Relaxed structures: Mo2SeTe3

In Mo2SeTe3, every Mo atom was replaced by Ti or W. Each began in the structure of Mo2SeTe3, and the atoms and the lattice relaxed within its symmetry.

Ti2SeTe3 (P3m1), held on the lattice of Mo2SeTe3, relaxed in PBE+D3(BJ):
{"group": "P3m1", "cell": {"a": 3.441, "c": 13.452}, "sites": [["Se", "1a", 0, 0, 0.1211], ["Te", "1a", 0, 0, 0.379], ["Te", "1c", "2/3", "1/3", 0.6148], ["Te", "1c", "2/3", "1/3", 0.8954], ["Ti", "1a", 0, 0, 0.7545], ["Ti", "1c", "2/3", "1/3", 0.2351]]}
